SnSi5C6 (Cm)

The starting structure is that of SiC (P6_3mc), with 1/6 of the Si replaced by Sn in one ordered arrangement.

Method
VASP relaxed the cell in PBE, with PBE PAW potentials (C, Si, Sn_d), a 520 eV cutoff, Gaussian smearing of 0.02 eV. That geometry also served for the hybrid HSE06@PBE (GPAW). A copy was also relaxed with the machine-learned potential SevenNet-l3i5.

Computing times, on virtual CPUs of a shared server
Method | k-points | One run
PBE (VASP) | 8×5×8 | not given
TPSS (VASP) | 8×5×8 | not given
HSE06@PBE (GPAW) | 5×3×5 | 15 min on 2 CPUs
SevenNet-l3i5 | n/a | under 1 s on 1 CPU
One run is the wall time to compute the 12-atom cell from scratch, at fixed geometry with those k-points, plus any analysis of its bands, orbitals and charges, which differs between methods.

The HSE06@PBE k-mesh misses a band edge, which was reached by a step of 0.15 eV along the PBE bands. The formation energy's elemental references include diamond-cubic C.

Properties
Band gap (eV): PBE gives 1.96, HSE06@PBE gives 2.84
Formation energy (eV/atom): PBE gives −0.029, SevenNet-l3i5 gives −0.027
Volume per atom (Å³): PBE gives 11.37, SevenNet-l3i5 gives 11.33
Bulk modulus (GPa): SevenNet-l3i5 gives 200

In PBE the gap is indirect; the valence edge is mainly C p.

Stability
At 0 K, SevenNet-l3i5 finds no imaginary vibration in a supercell of 48 atoms.

Structure
The crystal is monoclinic (Cm). Its primitive cell in POSCAR format:
SnSi5C6
1.0
0 3.1656 0
5.2112 0 0.0003
-0.0132 -1.5828 -8.2705
C Si Sn
6 5 1
Direct
0.5566 0.1306 0.1133
0.4574 0.64 0.9149
0.8881 0.0843 0.7763
0.7659 0.6345 0.5318
0.2217 0.1314 0.4433
0.1113 0.6289 0.2226
0.5597 0.5034 0.1195
0.4475 0.9936 0.895
0.7747 0.9995 0.5493
0.2175 0.5043 0.435
0.1113 0.003 0.2226
0.8883 0.4965 0.7766